Relaxed structures: Ba2CaReO6

In Ba2CaReO6, every Re atom was replaced by Mo, Tc or Os. Each began in the structure of Ba2CaReO6, and the atoms and the lattice relaxed within its symmetry.

Ba2CaReO6 (I4/m), relaxed in SCAN+rVV10 (VASP):
{"group": "I4/m", "cell": {"a": 5.903, "c": 8.348}, "sites": [["Ba", "4d", 0, 0.5, 0.25], ["Ca", "2a", 0, 0, 0], ["O", "4e", 0, 0, 0.2703], ["O", "8h", 0.2294, 0.77, 0.5], ["Re", "2b", 0, 0, 0.5]]}

Ba2CaReO6 (I4/m), relaxed in r2SCAN (VASP):
{"group": "I4/m", "cell": {"a": 5.932, "c": 8.389}, "sites": [["Ba", "4d", 0, 0.5, 0.25], ["Ca", "2a", 0, 0, 0], ["O", "4e", 0, 0, 0.2707], ["O", "8h", 0.229, 0.2296, 0.5], ["Re", "2b", 0, 0, 0.5]]}

Ba2CaMoO6 (I4/m), relaxed in SCAN+rVV10 (VASP) (doubtful: the cells may differ in a second way, such as a distortion that only some of them made, so their differences needn't come from the stated change):
{"group": "I4/m", "cell": {"a": 5.897, "c": 8.406}, "sites": [["Ba", "4d", 0, 0.5, 0.25], ["Ca", "2a", 0, 0, 0], ["Mo", "2b", 0, 0, 0.5], ["O", "4e", 0, 0, 0.2712], ["O", "8h", 0.1987, 0.7423, 0.5]]}

Ba2CaTcO6 (I4/m), relaxed in SCAN+rVV10 (VASP):
{"group": "I4/m", "cell": {"a": 5.882, "c": 8.318}, "sites": [["Ba", "4d", 0, 0.5, 0.25], ["Ca", "2a", 0, 0, 0], ["O", "4e", 0, 0, 0.2712], ["O", "8h", 0.227, 0.7695, 0.5], ["Tc", "2b", 0, 0, 0.5]]}

Ba2CaTcO6 (I4/m), relaxed in r2SCAN (VASP):
{"group": "I4/m", "cell": {"a": 5.907, "c": 8.358}, "sites": [["Ba", "4d", 0, 0.5, 0.25], ["Ca", "2a", 0, 0, 0], ["O", "4e", 0, 0, 0.2716], ["O", "8h", 0.2213, 0.7646, 0.5], ["Tc", "2b", 0, 0, 0.5]]}

Ba2CaOsO6 (I4/m), spin-polarized, not the ground state, relaxed in PBEsol (our DFT code) (doubtful: the cell's symmetry or starting geometry may have kept it from a lower structure):
{"group": "I4/m", "cell": {"a": 5.872, "c": 8.304}, "sites": [["Ba", "4d", 0, 0.5, 0.25], ["Ca", "2a", 0, 0, 0], ["O", "4e", 0, 0, 0.2696], ["O", "8h", 0.2288, 0.768, 0.5], ["Os", "2b", 0, 0, 0.5]]}

Ba2CaOsO6 (I4/m), spin-polarized, not the ground state, relaxed in SCAN+rVV10 (VASP):
{"group": "I4/m", "cell": {"a": 5.901, "c": 8.335}, "sites": [["Ba", "4d", 0, 0.5, 0.25], ["Ca", "2a", 0, 0, 0], ["O", "4e", 0, 0, 0.2699], ["O", "8h", 0.2291, 0.7684, 0.5], ["Os", "2b", 0, 0, 0.5]]}

Ba2CaOsO6 (I4/m), spin-polarized, not the ground state, relaxed in r2SCAN (VASP):
{"group": "I4/m", "cell": {"a": 5.929, "c": 8.385}, "sites": [["Ba", "4d", 0, 0.5, 0.25], ["Ca", "2a", 0, 0, 0], ["O", "4e", 0, 0, 0.27], ["O", "8h", 0.2279, 0.768, 0.5], ["Os", "2b", 0, 0, 0.5]]}
